Relaxed structures: SnGeO2

In SnGeO2, every Ge atom was replaced by Mg, Zn or Cd. Each began in the structure of SnGeO2, and the atoms and the lattice relaxed within its symmetry.

SnZnO2 (P4/nmm), unstable to distortion according to a learned potential, relaxed in LDA (SIESTA):
{"group": "P4/nmm", "origin": 2, "cell": {"a": 3.792, "c": 7.573}, "sites": [["O", "4f", 0.25, 0.75, 0.3137], ["Sn", "2c", 0.25, 0.25, 0.1579], ["Zn", "2c", 0.25, 0.25, 0.6022]]}
